Relaxed structures: Nb4Al3

In Nb4Al3, every Al atom was replaced by Zn or Ga. Each began in the structure of Nb4Al3, and the atoms and the lattice relaxed within its symmetry.

Nb4Al3 (P6/mmm), relaxed in PBEsol (VASP):
{"group": "P6/mmm", "cell": {"a": 5.145, "c": 5.018}, "sites": [["Al", "3g", 0, 0.5, 0.5], ["Nb", "2c", "1/3", "2/3", 0], ["Nb", "2e", 0, 0, 0.2361]]}

Nb4Al3 (P6/mmm), relaxed in mBEEF (VASP):
{"group": "P6/mmm", "cell": {"a": 5.153, "c": 5.01}, "sites": [["Al", "3g", 0, 0.5, 0.5], ["Nb", "2c", "1/3", "2/3", 0], ["Nb", "2e", 0, 0, 0.2361]]}

Nb4Al3 (P6/mmm), relaxed in HSE12 (VASP):
{"group": "P6/mmm", "cell": {"a": 5.169, "c": 4.966}, "sites": [["Al", "3g", 0, 0.5, 0.5], ["Nb", "2c", "1/3", "2/3", 0], ["Nb", "2e", 0, 0, 0.2366]]}

Nb4Al3 (P6/mmm), relaxed in HSE06 (VASP):
{"group": "P6/mmm", "cell": {"a": 5.176, "c": 4.979}, "sites": [["Al", "3g", 0, 0.5, 0.5], ["Nb", "2c", "1/3", "2/3", 0], ["Nb", "2e", 0, 0, 0.2368]]}

Nb4Zn3 (P6/mmm), relaxed in mBEEF (VASP):
{"group": "P6/mmm", "cell": {"a": 5.04, "c": 5.028}, "sites": [["Nb", "2c", "1/3", "2/3", 0], ["Nb", "2e", 0, 0, 0.2346], ["Zn", "3g", 0, 0.5, 0.5]]}

Nb4Zn3 (P6/mmm), relaxed in HSE06 (VASP):
{"group": "P6/mmm", "cell": {"a": 5.087, "c": 5.006}, "sites": [["Nb", "2c", "1/3", "2/3", 0], ["Nb", "2e", 0, 0, 0.2333], ["Zn", "3g", 0, 0.5, 0.5]]}

Nb4Ga3 (P6/mmm), relaxed in mBEEF (VASP):
{"group": "P6/mmm", "cell": {"a": 5.104, "c": 4.992}, "sites": [["Ga", "3g", 0, 0.5, 0.5], ["Nb", "2c", "1/3", "2/3", 0], ["Nb", "2e", 0, 0, 0.2366]]}

Nb4Ga3 (P6/mmm), relaxed in HSE12 (VASP):
{"group": "P6/mmm", "cell": {"a": 5.134, "c": 4.966}, "sites": [["Ga", "3g", 0, 0.5, 0.5], ["Nb", "2c", "1/3", "2/3", 0], ["Nb", "2e", 0, 0, 0.2378]]}

Nb4Ga3 (P6/mmm), relaxed in HSE06 (VASP):
{"group": "P6/mmm", "cell": {"a": 5.145, "c": 4.973}, "sites": [["Ga", "3g", 0, 0.5, 0.5], ["Nb", "2c", "1/3", "2/3", 0], ["Nb", "2e", 0, 0, 0.2378]]}

Nb4Zn3 (P6/mmm), held on the lattice of Nb4Al3, relaxed in PBEsol (VASP):
{"group": "P6/mmm", "cell": {"a": 5.145, "c": 5.018}, "sites": [["Nb", "2c", "1/3", "2/3", 0], ["Nb", "2e", 0, 0, 0.2353], ["Zn", "3g", 0, 0.5, 0.5]]}

Nb4Zn3 (P6/mmm), held on the lattice of Nb4Al3, relaxed in r2SCAN (VASP):
{"group": "P6/mmm", "cell": {"a": 5.176, "c": 5.044}, "sites": [["Nb", "2c", "1/3", "2/3", 0], ["Nb", "2e", 0, 0, 0.2352], ["Zn", "3g", 0, 0.5, 0.5]]}

Nb4Zn3 (P6/mmm), held on the lattice of Nb4Al3, relaxed in mBEEF (VASP):
{"group": "P6/mmm", "cell": {"a": 5.153, "c": 5.01}, "sites": [["Nb", "2c", "1/3", "2/3", 0], ["Nb", "2e", 0, 0, 0.2347], ["Zn", "3g", 0, 0.5, 0.5]]}

Nb4Zn3 (P6/mmm), held on the lattice of Nb4Al3, relaxed in HSE06 (VASP):
{"group": "P6/mmm", "cell": {"a": 5.176, "c": 4.979}, "sites": [["Nb", "2c", "1/3", "2/3", 0], ["Nb", "2e", 0, 0, 0.2338], ["Zn", "3g", 0, 0.5, 0.5]]}

Nb4Zn3 (P6/mmm), held on the lattice of Nb4Al3, relaxed in LDA (SIESTA):
{"group": "P6/mmm", "cell": {"a": 5.109, "c": 4.996}, "sites": [["Nb", "2c", "1/3", "2/3", 0], ["Nb", "2e", 0, 0, 0.2368], ["Zn", "3g", 0, 0.5, 0.5]]}
